Relaxed structures: BiSbTe3

In a sheet of BiSbTe3, a fraction x of the Bi atoms was replaced by Sc. Every composition used one cell of 10 atoms with 2 of these sites, and the atoms and the in-plane lattice relaxed.

A sheet of ScBiSb2Te6, relaxed in PBEsol:
10
Lattice="0 7.3662 0 -4.214 0 0 0 0 20.3218" pbc="T T F"
Te -2.107 6.369 6.536
Te 0 2.277 6.691
Bi 0 4.901 8.052
Sc -2.107 1.268 8.372
Te 0 0.072 10.139
Te -2.107 3.605 10.181
Sb 0 2.424 12.11
Sb -2.107 6.134 12.209
Te -2.107 1.212 13.849
Te 0 4.886 13.841
